Computed properties of TiTaNiSi5 (P4/mmm)

TiTaNiSi5 was built from TiTaNiAl5 (P4/mmm; itself made from TiTaAl6 by substitution) by replacing Al by Si.

We optimised the atoms and lattice with plane-wave r2SCAN in our DFT code, keeping the symmetry. For comparison we relaxed it with the hybrid HSE06 (our DFT code), PBEsol (our DFT code) and the machine-learned potential SevenNet-0.

Computing times, on virtual CPUs of a shared AMD EPYC server
Method | k-points | One run
r2SCAN (our DFT code) | 10×10×4 | 42 s on 1 CPU
PBEsol (our DFT code) | 10×10×4 | 25 s on 1 CPU
TM (VASP) | 10×10×4 | not given
r2SCAN (our DFT code, second run) | 10×10×4 | 26 s on 1 CPU
HSE06 (our DFT code) | 8×8×3 | 48 s on 2 CPUs
HSE12 (our DFT code) | 8×8×3 | 63 s on 2 CPUs
SevenNet-0 | n/a | under 1 s on 1 CPU
PBEsol+DMFT (w2dynamics) | 10×10×4 | not given
One run is the wall time to compute the 8-atom cell from scratch, at fixed geometry with those k-points, plus any analysis of its bands, orbitals and charges, which differs between methods. DMFT's k-points and times are for primitive cells, which can have fewer atoms, and one run covers its bands and all the iterations of its loop.

A machine-learned potential finds that this structure, once disturbed, distorts and gains at least 98 meV per atom. r2SCAN: This metal's shear constants change too much with the k-mesh or smearing to give. The properties listed below are for a state with no moment on Ni. HSE06 tends to make a metal's bands too wide and its moments too large, so a GGA is often nearer to measurement. The density of states is a broadened average over interpolated bands, and can be 20% or more from the value at the Fermi level itself.

The crystal is tetragonal, P4/mmm (No. 123), with a = 3.665 Å, c = 8.050 Å. Its sites are Si 1c (1/2, 1/2, 0), 4i (0, 1/2, 0.269); Ti 1d (1/2, 1/2, 1/2); Ni 1b (0, 0, 1/2); Ta 1a (0, 0, 0).

Property | r2SCAN | HSE06 | PBEsol | SevenNet-0
Formation energy (eV/atom) | −0.092 | −0.134 | −0.251 | −0.280
Volume per atom (Å³) | 13.52 | 13.55 | 13.46 | 14.04
Density of states at E_F (states/eV per atom) | 0.58 | 0.39 | 0.60 | n/a
Highest phonon at Γ (cm⁻¹) | n/a | 377 | 361 | 315

It has no band gap in r2SCAN. It has none in HSE06 or HSE12 either. Dynamical mean-field theory (PBEsol+DMFT in w2dynamics; U = 8.5 eV and J = 0.93 eV on Ni d; U = 3.7 eV and J = 0.57 eV on Ti d) describes the paramagnet at 600 K. Such results depend on U and J. The paramagnet is a Fermi liquid. It has a mass enhancement of 1.1 and no large unscreened d moment.

At 0 K, r2SCAN finds it unstable against strain.